Crystal record: RbCuInF6 (P312)

This crystal was derived from RbCuAlF6 (P312) by replacing Al by In.

How was it computed?
We optimised the atoms and lattice with plane-wave r2SCAN in VASP, keeping the symmetry. For comparison we relaxed it with PBEsol (GPAW) and the machine-learned potential SevenNet-l3i5.

Computing times, on virtual CPUs of a shared Intel Xeon server
Method | k-points | One run
r2SCAN (VASP) | 7×7×5 | not given
PBEsol (GPAW) | 7×7×5 | 2.5 min on 4 CPUs
rSCAN (GPAW) | 7×7×5 | 4.1 min on 8 CPUs
MS-B86bl (VASP) | 7×7×5 | not given
HSE06 (VASP) | 4×4×3 | not given
HSEsol (VASP) | 4×4×3 | not given
SevenNet-l3i5 | n/a | under 1 s on 1 CPU
PBEsol+DMFT (w2dynamics) | 8×8×6 | not given
One run is the wall time to compute the 9-atom cell from scratch, at fixed geometry with those k-points, plus any analysis of its bands, orbitals and charges, which differs between methods. DMFT's k-points and times are for primitive cells, which can have fewer atoms, and one run covers its bands and all the iterations of its loop.

A machine-learned potential finds that this structure, once disturbed, distorts and gains at least 16 meV per atom. Optical values are for the mean permittivity over polarisations, from direct transitions, broadened by 0.1 eV or more, and lack excitons, local fields and phonons. They have a k-mesh of their own (10×10×8), which can leave them a few per cent off. In tests on transparent crystals, the index at 589 nm was typically 11% too high in PBEsol and 6% too high in r2SCAN. Where d or f shells are partly filled, semilocal DFT can put their empty levels several eV too low, or make an insulator a metal, and the spectrum is then far off. In tests on known crystals, the index and extinction at 193 nm were typically 0.1 off, and at times 0.6. The spins were started parallel, and another order may lie lower.

What does the calculation predict?
Formation energy (eV/atom): r2SCAN gives −2.510, PBEsol gives −2.228, SevenNet-l3i5 gives −2.308
Spin moment per atom (μB): r2SCAN gives 0.11, PBEsol gives 0.11
Volume per atom (Å³): r2SCAN gives 17.56, PBEsol gives 17.57, SevenNet-l3i5 gives 18.26
Reflectance at 589 nm (%): r2SCAN gives 3.4, PBEsol gives 4.5
Refractive index at 589 nm: r2SCAN gives 1.46, PBEsol gives 1.54
Extinction coefficient at 193 nm: r2SCAN gives 0.04, PBEsol gives 0.23

It has no band gap in r2SCAN. Dynamical mean-field theory (PBEsol+DMFT in w2dynamics; U = 9.4 eV and J = 0.98 eV on Cu d; a static U of 12 eV on F p) describes the paramagnet at 600 K. Such results depend on U and J, and a gap is typically 0.6 eV off. The paramagnet is an insulator, whose states are 93% Cu d just below the gap and 94% just above. It has a gap of about 6.4 eV and unscreened d moments of up to 1.0 μB.

What is known of its stability?
At 0 K, SevenNet-l3i5 finds it unstable, with imaginary vibration at the zone centre (down to 113i cm⁻¹).

Where are the atoms?
{"space_group": "P312 (No. 149)", "abc_angstrom": [5.503, 5.503, 6.026], "angles": [90, 90, 120], "sites": [["F", "6l", 0.0082, 0.6254, 0.3122], ["In", "1f", 0.6667, 0.3333, 0.5], ["Cu", "1d", 0.3333, 0.6667, 0.5], ["Rb", "1a", 0, 0, 0]]}

Rb has 6 F at 2.81 Å; In has 6 F at 2.09 Å; Cu has 6 F at 2.03 Å.